Computed properties of CrPd2Ag6 (C2/m)

This crystal was built from CrPd2Au6 (C2/m) by replacing Au by Ag.

The geometry is from PBEsol (VASP, 500 eV cutoff) under symmetry constraints. Single-point runs followed with r2SCAN (VASP). Values from the machine-learned potential MACE-MPA-0 follow a separate relaxation.

Computing times, on virtual CPUs of a shared Intel Xeon server
Method | k-points | One run
PBEsol (VASP) | 9×9×5 | not given
r2SCAN (VASP) | 9×9×5 | not given
MS-PBEl (VASP) | 9×9×5 | not given
MACE-MPA-0 | n/a | under 1 s on 1 CPU
PBEsol+DMFT (w2dynamics) | 10×6×10 | 15 min on 16 CPUs
One run is the wall time to compute the 9-atom cell from scratch, at fixed geometry with those k-points, plus any analysis of its bands, orbitals and charges, which differs between methods. DMFT's k-points and times are for primitive cells, which can have fewer atoms, and one run covers its bands and all the iterations of its loop.

The density of states is a broadened average over interpolated bands, and can be 20% or more from the value at the Fermi level itself. The spins were started parallel, and another order may lie lower.

Property | PBEsol | MACE-MPA-0 | r2SCAN
Formation energy (eV/atom) | 0.058 | 0.033 | n/a
Spin moment per atom (μB) | 0.44 | n/a | 0.47
Volume per atom (Å³) | 15.89 | 17.08 | n/a
Bulk modulus (GPa) | n/a | 99 | n/a
Density of states at E_F (states/eV per atom) | 0.44 | n/a | 0.36

It has no band gap in PBEsol. Dynamical mean-field theory (PBEsol+DMFT in w2dynamics; U = 4.5 eV and J = 0.7 eV on Cr d; U = 5.1 eV and J = 0.7 eV on Pd d) describes the paramagnet at 600 K. Such results depend on U and J. The paramagnet is a metal whose carriers scatter off the localised d electrons of Cr, so no mass enhancement is given. It has unscreened d moments of up to 4.5 μB.

At 0 K, MACE-MPA-0 finds no imaginary vibration in a supercell of 72 atoms. In PBEsol it is unstable against its elements.

The crystal is monoclinic (C2/m). Its primitive cell in extended XYZ format, in Å:
9
Lattice="6.0937 -1.9682 -0.0039 6.0937 1.9682 -0.0039 -2.0131 0 5.9614" pbc="T T T"
Cr 0 0 0
Pd 4.095 0 4.028
Pd 6.079 0 1.925
Ag -0.01 0 3.963
Ag 10.184 0 1.99
Ag 2.032 0 1.994
Ag 8.142 0 3.96
Ag 2.07 0 5.946
Ag 8.104 0 0.008